Relaxed structures: Hg2SeTe

Films of Hg2SeTe with (100) faces were cut to different thicknesses. Each has the bulk's composition, and bare surfaces. Indices refer to the conventional cell of the ordered crystal (Pmn21). On the cubic axes of the simpler crystal in which Se and Te aren't told apart, (100) is of the type {110}. The in-plane lattice was held at the bulk's, and all atoms relaxed.

Hg2SeTe (Pmn21), relaxed in mBEEF (VASP):
{"group": "Pmn2_1", "cell": {"a": 4.498, "b": 8.992, "c": 6.353}, "sites": [["Hg", "2a", 0, 0.3794, 0.986], ["Hg", "2a", 0, 0.8673, 0.0146], ["Se", "2a", 0, 0.6181, 0.2479], ["Te", "2a", 0, 0.1302, 0.2514]]}

The (100) surface of Hg2SeTe (Pmn21), 4.5 Å film, relaxed in r2SCAN (VASP):
8
Lattice="9.037 0 0 0 6.3732 0 0 0 15.2414" pbc="T T F"
Te 7.889 4.579 6.151
Se 3.417 4.529 6.366
Hg 5.63 3.365 7.254
Hg 1.165 3.46 7.255
Hg 3.407 0.179 7.987
Hg 7.872 0.273 7.986
Se 5.62 1.343 8.875
Te 1.148 1.392 9.09

The (100) surface of Hg2SeTe (Pmn21), 4.5 Å film, relaxed in PBEsol (VASP):
8
Lattice="8.9648 0 0 0 6.3156 0 0 0 15.2414" pbc="T T F"
Te 7.825 4.536 6.162
Se 3.389 4.493 6.362
Hg 5.577 3.333 7.249
Hg 1.159 3.427 7.251
Hg 3.388 0.176 7.993
Hg 7.806 0.269 7.99
Se 5.576 1.335 8.879
Te 1.14 1.378 9.079

The (100) surface of Hg2SeTe (Pmn21), 4.5 Å film, relaxed in mBEEF (VASP):
8
Lattice="8.9922 0 0 0 6.3529 0 0 0 15.2414" pbc="T T F"
Te 7.856 4.571 6.19
Se 3.401 4.517 6.404
Hg 1.153 3.441 7.234
Hg 5.62 3.353 7.228
Hg 3.372 0.177 8.013
Hg 7.839 0.265 8.007
Se 5.591 1.34 8.837
Te 1.137 1.394 9.052

The (100) surface of Hg2SeTe (Pmn21), 6.7 Å film, relaxed in r2SCAN (VASP):
12
Lattice="9.037 0 0 0 6.3732 0 0 0 17.4828" pbc="T T F"
Te 7.848 4.809 6.221
Se 3.465 4.734 6.389
Hg 1.182 3.565 6.932
Hg 5.624 3.357 7.028
Te 1.171 1.415 8.741
Se 5.602 1.355 8.741
Hg 3.421 5.982 8.741
Hg 7.857 6.116 8.741
Hg 5.624 3.357 10.455
Hg 1.182 3.565 10.551
Se 3.465 4.734 11.094
Te 7.848 4.809 11.262

The (100) surface of Hg2SeTe (Pmn21), 6.7 Å film, relaxed in PBEsol (VASP):
12
Lattice="8.9648 0 0 0 6.3156 0 0 0 17.4828" pbc="T T F"
Te 7.786 4.764 6.245
Se 3.436 4.696 6.402
Hg 5.573 3.329 7.046
Hg 1.176 3.529 6.953
Se 5.559 1.331 8.741
Te 1.161 1.391 8.741
Hg 3.399 5.94 8.741
Hg 7.792 6.071 8.741
Hg 5.573 3.329 10.437
Hg 1.176 3.529 10.53
Se 3.436 4.696 11.08
Te 7.786 4.764 11.238

The (100) surface of Hg2SeTe (Pmn21), 6.7 Å film, relaxed in mBEEF (VASP):
12
Lattice="8.9922 0 0 0 6.3529 0 0 0 17.4828" pbc="T T F"
Te 7.818 4.776 6.262
Se 3.442 4.7 6.425
Hg 1.173 3.532 6.916
Hg 5.603 3.35 7.015
Te 1.154 1.424 8.741
Se 5.583 1.369 8.741
Hg 3.371 6.024 8.741
Hg 7.839 6.114 8.741
Hg 5.603 3.35 10.468
Hg 1.173 3.532 10.567
Se 3.442 4.7 11.058
Te 7.818 4.776 11.221

The (100) surface of Hg2SeTe (Pmn21), 9.0 Å film, relaxed in r2SCAN (VASP):
16
Lattice="9.037 0 0 0 6.3732 0 0 0 19.7241" pbc="T T F"
Te 7.86 4.649 6.117
Se 3.467 4.585 6.327
Hg 1.177 3.535 7.123
Hg 5.645 3.369 7.243
Hg 3.471 0.021 8.187
Hg 7.842 0.105 8.204
Se 5.623 1.406 8.947
Te 1.172 1.449 8.953
Se 3.414 4.592 10.777
Te 7.865 4.636 10.771
Hg 5.566 3.207 11.537
Hg 1.195 3.292 11.52
Hg 3.392 0.182 12.481
Hg 7.86 0.348 12.601
Se 5.57 1.399 13.397
Te 1.177 1.463 13.607

The (100) surface of Hg2SeTe (Pmn21), 9.0 Å film, relaxed in PBEsol (VASP):
16
Lattice="8.9648 0 0 0 6.3156 0 0 0 19.7241" pbc="T T F"
Te 7.784 4.648 6.166
Se 3.445 4.597 6.369
Hg 1.172 3.531 7.101
Hg 5.586 3.344 7.244
Hg 7.77 0.016 8.363
Hg 3.433 6.252 8.373
Te 1.151 1.461 8.93
Se 5.574 1.414 8.967
Se 3.391 4.572 10.757
Te 7.813 4.619 10.794
Hg 5.532 3.094 11.352
Hg 1.194 3.174 11.361
Hg 3.379 0.186 12.48
Hg 7.793 0.373 12.623
Se 5.52 1.439 13.355
Te 1.181 1.49 13.558

The (100) surface of Hg2SeTe (Pmn21), 9.0 Å film, relaxed in mBEEF (VASP):
16
Lattice="8.9922 0 0 0 6.3529 0 0 0 19.7241" pbc="T T F"
Te 7.867 4.593 5.957
Se 3.447 4.53 6.163
Hg 5.652 3.349 7.013
Hg 1.182 3.466 6.961
Hg 3.421 0.129 7.84
Hg 7.856 0.215 7.855
Se 5.616 1.358 8.65
Te 1.176 1.419 8.782
Te 7.816 4.595 10.942
Se 3.376 4.534 11.074
Hg 5.571 3.305 11.884
Hg 1.136 3.391 11.869
Hg 3.34 0.172 12.712
Hg 7.811 0.29 12.763
Se 5.545 1.353 13.561
Te 1.125 1.417 13.768
